Relaxed structures: CuTaO3

Films of CuTaO3 with (11-20) faces were cut to different thicknesses. Each has the bulk's composition, and bare surfaces. The in-plane lattice was held at the bulk's, and all atoms relaxed.

The (11-20) surface of CuTaO3 (R-3c), 5.2 Å film, relaxed in PBEsol (VASP):
20
Lattice="7.6183 0 0 -0.607 5.5644 0 0 0 17.5568" pbc="T T F"
Cu 5.714 0 6.398
O 7.115 1.125 6.461
O 3.705 4.439 6.461
O 1.601 2.782 7.147
Cu 1.905 0 7.64
Ta 7.343 2.438 7.71
Ta 3.478 3.126 7.71
O 5.41 2.782 7.856
O 3.406 1.085 8.121
O -0.204 4.479 8.121
O 0.1 1.697 9.436
O 3.103 3.867 9.436
O 5.714 0 9.701
Ta 3.781 0.344 9.847
Ta 7.039 5.22 9.847
Cu 1.601 2.782 9.917
O 1.905 0 10.41
O 4.009 1.657 11.096
O 6.812 3.907 11.096
Cu 5.41 2.782 11.159

The (11-20) surface of CuTaO3 (R-3c), 7.8 Å film, relaxed in PBEsol (VASP):
30
Lattice="7.6183 0 0 -0.607 5.5644 0 0 0 20.1408" pbc="T T F"
Cu 5.714 0 6.233
O 6.838 1.405 6.333
O 3.983 4.159 6.333
O 1.601 2.782 6.98
Ta -0.273 2.658 7.56
Ta 3.476 2.906 7.56
Cu 1.905 0 7.852
O 5.41 2.782 8.075
O 3.439 0.97 8.304
O -0.237 4.594 8.304
O 0.241 1.753 9.151
O 2.961 3.812 9.151
O 5.714 0 9.612
Cu 5.41 2.782 9.988
Ta 0 0 10.07
Ta 3.809 0 10.07
Cu 1.601 2.782 10.153
O 1.905 0 10.528
O 4.05 1.753 10.99
O 6.77 3.812 10.99
O 7.248 0.97 11.837
O 3.572 4.594 11.837
O 1.601 2.782 12.066
Cu 5.714 0 12.288
Ta 3.536 2.658 12.581
Ta 7.285 2.906 12.581
O 5.41 2.782 13.16
O 3.029 1.405 13.808
O 0.174 4.159 13.808
Cu 1.905 0 13.908

The (11-20) surface of CuTaO3 (R-3c), 10.3 Å film, relaxed in PBEsol (VASP):
40
Lattice="7.6183 0 0 -0.607 5.5644 0 0 0 22.7247" pbc="T T F"
Cu 5.714 0 6.209
O 6.898 1.341 6.315
O 3.923 4.224 6.315
O 1.601 2.782 7.002
Ta -0.249 2.533 7.605
Ta 3.451 3.031 7.605
Cu 1.905 0 7.855
O 5.41 2.782 8.049
O 3.412 1.044 8.239
O -0.21 4.521 8.239
O 0.283 1.607 9.165
O 2.919 3.957 9.165
O 5.714 0 9.634
Ta 3.823 0.261 10.01
Cu 5.41 2.782 9.976
Ta 6.997 5.303 10.01
Cu 1.601 2.782 10.119
O 1.905 0 10.628
O 3.98 1.897 11.022
O 6.84 3.667 11.022
O 7.144 0.885 11.702
O 3.677 4.679 11.702
O 1.601 2.782 12.096
Cu 1.905 0 12.605
Cu 5.714 0 12.749
Ta 7.301 2.521 12.714
Ta 3.52 3.043 12.714
O 5.41 2.782 13.091
O 3.222 1.175 13.56
O -0.02 4.39 13.56
O 0.093 1.739 14.486
O 3.109 3.826 14.486
O 5.714 0 14.676
Cu 1.601 2.782 14.87
Ta 3.755 0.249 15.12
Ta -0.552 5.315 15.12
O 1.905 0 15.723
O 4.226 1.441 16.409
O 6.594 4.123 16.409
Cu 5.41 2.782 16.515
